Computed properties of As2TeO6 (Cmce)

As2TeO6 was derived from Bi2TeO6 (Cmce) by replacing Bi by As.

The geometry is from PBEsol (VASP, 520 eV cutoff) under symmetry constraints. Single-point runs followed with the hybrid HSE06 (VASP). Values from the machine-learned potential MACE-MPA-0+D3(BJ) follow a separate relaxation.

Computing times, on virtual CPUs of a shared Intel Xeon server
Method | k-points | One run
PBEsol (VASP) | 5×5×4 | 3.3 min on 4 CPUs
r2SCAN (VASP) | 5×5×4 | 3.1 min on 8 CPUs
revM11 (VASP) | 3×3×3 | 18 min on 16 CPUs
HSE06 (VASP) | 3×3×3 | 13 min on 16 CPUs
MACE-MPA-0+D3(BJ) | n/a | 1.3 s on 1 CPU
One run is the wall time to compute the 18-atom cell from scratch, at fixed geometry with those k-points, plus any analysis of its bands, orbitals and charges, which differs between methods.

A machine-learned potential finds that this structure, once disturbed, distorts and gains at least 23 meV per atom. Spin-orbit coupling is left out of the properties listed below, though the crystal holds Te. Optical values are for the mean permittivity over polarisations, from direct transitions, broadened by 0.1 eV or more, and lack excitons, local fields and phonons. They have a k-mesh of their own (8×8×6), which can leave them a few per cent off. For HSE06 they come from the transitions of PBEsol, all moved by the difference between the direct gaps, which can jump by a few tenths of an eV where that gap changes its k-point or its bands. The onset of absorption is not the band gap. In tests on known crystals, it was typically 23% too low in PBEsol and 8% too low in r2SCAN, but 9% too high with the hybrid HSE06. In tests on transparent crystals, the index at 589 nm was typically 11% too high in PBEsol and 6% too high in r2SCAN, and 3 or 4% off with the hybrid HSE06.

The crystal is orthorhombic, Cmce (No. 64), with a = 5.338 Å, b = 18.583 Å, c = 5.017 Å. Its sites are O 8e (1/4, 0.2145, 1/4), 8e (1/4, 0.4649, 1/4), 8f (0, 0.0972, 0.122); Te 4a (0, 0, 0); As 8f (0, 0.1632, 0.405).

At 0 K, MACE-MPA-0+D3(BJ) finds it unstable, with imaginary vibration at the zone centre (down to 102i cm⁻¹).

Band gap (eV): PBEsol gives 0.82, HSE06 gives 1.92
Formation energy (eV/atom): PBEsol gives −1.077, MACE-MPA-0+D3(BJ) gives −1.219
Volume per atom (Å³): PBEsol gives 13.82, MACE-MPA-0+D3(BJ) gives 14.18
Onset of strong absorption (10 per μm), in eV: PBEsol gives 2.92, HSE06 gives 3.70
Reflectance at 589 nm (%): PBEsol gives 16.4, HSE06 gives 15.4
Refractive index at 589 nm: PBEsol gives 2.34, HSE06 gives 2.29

In PBEsol the gap is direct; the valence edge is mainly O p; the conduction edge is mainly O p and Te s. revM11 typically makes a semiconductor's gap 4.3 eV too wide. The hybrid revM11 in the program VASP disagrees on the band gap, giving 7.09 eV.